Relaxed structures: Fe3Au3O8

Biaxial strain was applied to Fe3Au3O8 in the (0001) plane. Positive strain is tensile. Indices refer to the conventional cell of the ordered crystal (R32). On the cubic axes of the simpler crystal in which Fe and Au aren't told apart, (0001) is of the type {111}. The atoms and the rest of the lattice relaxed, so that the only stress is the imposed one.

Fe3Au3O8 (R32), spin-polarized, relaxed in PBE (VASP):
{"group": "R32", "cell": {"a": 7.826, "c": 9.798}, "sites": [["Au", "9d", 0, 0.2593, 0], ["Fe", "9e", 0, 0.7529, 0.5], ["O", "3a", 0, 0, 0], ["O", "3b", 0, 0, 0.5], ["O", "9d", 0, 0.5236, 0], ["O", "9e", 0, 0.5186, 0.5]]}

Fe3Au3O8 (R32), -1% biaxial strain in the (0001) plane, spin-polarized, relaxed in PBE (VASP):
{"group": "R32", "cell": {"a": 7.747, "c": 9.927}, "sites": [["Au", "9d", 0, 0.2614, 0], ["Fe", "9e", 0, 0.7514, 0.5], ["O", "3a", 0, 0, 0], ["O", "3b", 0, 0, 0.5], ["O", "9d", 0, 0.5273, 0], ["O", "9e", 0, 0.5156, 0.5]]}

Fe3Au3O8 (R32), -2% biaxial strain in the (0001) plane, spin-polarized, relaxed in PBE (VASP):
{"group": "R32", "cell": {"a": 7.669, "c": 10.058}, "sites": [["Au", "9d", 0, 0.2635, 0], ["Fe", "9e", 0, 0.7499, 0.5], ["O", "3a", 0, 0, 0], ["O", "3b", 0, 0, 0.5], ["O", "9d", 0, 0.5311, 0], ["O", "9e", 0, 0.5125, 0.5]]}

Fe3Au3O8 (R32), -3% biaxial strain in the (0001) plane, spin-polarized, relaxed in PBE (VASP):
{"group": "R32", "cell": {"a": 7.591, "c": 10.19}, "sites": [["Au", "9d", 0, 0.2657, 0], ["Fe", "9e", 0, 0.7483, 0.5], ["O", "3a", 0, 0, 0], ["O", "3b", 0, 0, 0.5], ["O", "9d", 0, 0.5349, 0], ["O", "9e", 0, 0.5093, 0.5]]}

Fe3Au3O8 (R32), -3% biaxial strain in the (0001) plane, other dimensions held, spin-polarized, relaxed in PBE (VASP):
{"group": "R32", "cell": {"a": 7.591, "c": 9.798}, "sites": [["Au", "9d", 0, 0.263, 0], ["Fe", "9e", 0, 0.752, 0.5], ["O", "3a", 0, 0, 0], ["O", "3b", 0, 0, 0.5], ["O", "9d", 0, 0.5295, 0], ["O", "9e", 0, 0.5131, 0.5]]}
